TaMnSi (Ima2)

The starting structure is Materials Project mp-1105570.

Method
VASP relaxed the atoms and the lattice in PBE, with PBE PAW potentials (Si, Mn_pv, Ta_pv), a 520 eV cutoff, Gaussian smearing of 0.1 eV and 6×6×6 k-points along the computed cell's own vectors. The spins are collinear and spin–orbit coupling is left out, so no moment has an orbital part. An atom's moment is the part within a sphere round it, so the atoms' moments needn't add up to the cell's. In a test, such moments on V to Ni lay typically 0.2 to 0.4 μB from measured ordered moments. In a test, a search of spin orders like the one below ended with antiparallel spins for three in four known antiferromagnets, and with parallel ones for seven in eight ferromagnets.

Computing times, on virtual CPUs of a shared Intel Xeon server
Method | k-points | Work | Runs | Total CPU time
PBE (VASP) | 6×6×6 | 1 cell of 18 atoms, relaxed | 4 | 9 h
A total includes any relaxation, mostly from another method's geometry, and further runs for band edges, spin states, other properties or references, whose cells and meshes can differ.

The PBE formation energy is against the pure elements, each relaxed by the same method, and has no fitted corrections. In a test on known compounds, such values lay typically 0.05 eV per atom from measured enthalpies, and over 0.18 in one case of ten. It doesn't show whether the crystal is stable against other compounds.

Structure
The crystal is orthorhombic (Ima2). Its 18-atom cell in fractional coordinates:
a, b, c = 7.268, 7.268, 7.268 Å; α, β, γ = 122.23°, 81.7°, 127.66°
Si 0.1713 0.5091 0.6724
Si 0.8368 0.4989 0.3276
Si 0.1713 0.9989 0.1621
Si 0.8368 0.0091 0.8379
Si 0.4752 0.2476 0.7276
Si 0.5201 0.7476 0.2724
Mn 0.2559 0.4085 0.9067
Mn 0.5018 0.3492 0.0933
Mn 0.2559 0.8492 0.3473
Mn 0.5018 0.9085 0.6527
Mn 0.7482 0.2482 0.5
Mn 0.7482 0.7482 0
Ta 0.9028 0.4544 0.9484
Ta 0.5059 0.9544 0.0516
Ta 0.5061 0.4741 0.532
Ta 0.9422 0.9741 0.468
Ta 0.0877 0.839 0.7487
Ta 0.0903 0.339 0.2513

Spin moments in μB, in the same order of atoms:
PBE: 0.00 0.00 0.00 0.00 0.00 0.00 −0.77 −0.77 −0.77 −0.77 1.47 1.47 0.03 0.03 0.02 0.02 0.00 0.00

Results
Property | Method and value
Net spin moment of the 18-atom cell | PBE gives 0.03 μB
Formation energy | PBE gives −0.564 eV/atom
Volume | PBE gives 13.74 Å³ per atom

In PBE the state given has antiparallel spins that cancel, and no gap or one of under 0.1 eV. Its spins started with sizes of 4 μB on Mn. The crystal was first relaxed from a start with parallel spins, and two other patterns of signs were then tried at that geometry. The first state is the one given. The nearest other had antiparallel spins that cancel, and lay 42 meV per atom of Mn above it. An order that wasn't tried may lie lower. The relaxation kept the symmetry of the atoms and their starting spins. Any distortions of under 0.02 Å were then averaged out.